Relaxed structures: Sn2Ge3SiN8

One point defect at a time was put into Sn2Ge3SiN8: N vacancy (next to 1 Ge, 1 Si and 2 Sn); Ge vacancy (6-fold site); Li interstitial. The perfect cell has 28 atoms. Its lattice was held, and the atoms relaxed.

A neutral N vacancy (next to 1 Ge, 1 Si and 2 Sn) in Sn2Ge3SiN8 (C2/m), 28-atom cell, spin-polarized, relaxed in PBEsol (VASP):
27
Lattice="5.1685 -2.9991 -0.0038 5.1685 2.9991 -0.0038 3.4385 0 9.7048" pbc="T T T"
Ge 3.37 0 0.575
N 4.204 -1.67 1.248
N 1.607 0 1.172
N 4.204 1.67 1.248
N 6.865 0 1.285
Si 8.415 0 2.183
Sn 5.937 -1.569 2.511
Sn 5.937 1.569 2.511
N 7.831 -1.323 3.578
N 7.831 1.323 3.578
N 5.258 0 3.723
Ge 3.476 0 4.279
Ge 6.963 0 4.882
Ge 10.396 0 5.387
N 8.587 0 6.012
N 6.028 -1.318 6.128
N 6.028 1.318 6.128
N 3.598 0 6.158
Sn 7.787 -1.494 7.28
Si 5.214 0 7.259
Sn 7.787 1.494 7.28
N 6.781 0 8.413
N 9.546 -1.651 8.464
N 9.546 1.651 8.464
N 12.174 0 8.554
Ge 10.373 0 9.086
Ge 3.475 0 9.694

A neutral Ge vacancy (6-fold site) in Sn2Ge3SiN8 (C2/m), 28-atom cell, spin-polarized, relaxed in PBEsol (VASP):
{"group": "C2/m", "cell": {"a": 10.337, "b": 5.998, "c": 10.296, "beta": 109.47}, "sites": [["Ge", "2d", 0, 0.5, 0.5], ["Ge", "4i", 0.19, 0, 0.5598], ["Ge", "4i", 0.2036, 0.5, 0.0628], ["N", "4i", 0.1114, 0, 0.8935], ["N", "4i", 0.1178, 0.5, 0.3784], ["N", "4i", 0.1294, 0.5, 0.8679], ["N", "4i", 0.1396, 0, 0.3618], ["N", "8j", 0.1244, 0.2709, 0.6291], ["N", "8j", 0.1547, 0.2402, 0.1399], ["Si", "4i", 0.2436, 0.5, 0.7537], ["Sn", "8j", 0.0046, 0.2465, 0.2377]]}

A neutral Li interstitial in Sn2Ge3SiN8 (C2/m), 28-atom cell, relaxed in PBEsol (VASP):
29
Lattice="5.1685 -2.9991 -0.0038 5.1685 2.9991 -0.0038 3.4385 0 9.7048" pbc="T T T"
Ge 5.196 2.947 0.016
Ge 3.407 -0.033 0.634
N 1.628 -0.017 1.194
N 4.248 -1.69 1.253
N 7.021 -0.012 1.293
N 4.263 1.617 1.271
Sn 5.988 -1.497 2.411
Si 8.596 -0.001 2.378
Sn 6.03 1.487 2.461
N 7.762 -1.256 3.556
N 10.231 -0.021 3.62
N 7.811 1.364 3.635
N 5.211 -0.012 3.731
Ge 3.364 0.183 4.174
Ge 6.916 -0.051 4.868
Li 9.501 1.448 4.866
Ge 10.467 -0.286 5.565
N 8.62 -0.092 6.007
N 6.02 -1.467 6.103
N 3.599 -0.083 6.117
N 6.069 1.153 6.181
Sn 7.801 -1.591 7.277
Sn 7.843 1.394 7.326
Si 5.236 -0.103 7.359
N 6.81 -0.092 8.444
N 9.568 -1.721 8.466
N 12.203 -0.087 8.543
N 9.583 1.586 8.484
Ge 10.424 -0.071 9.103
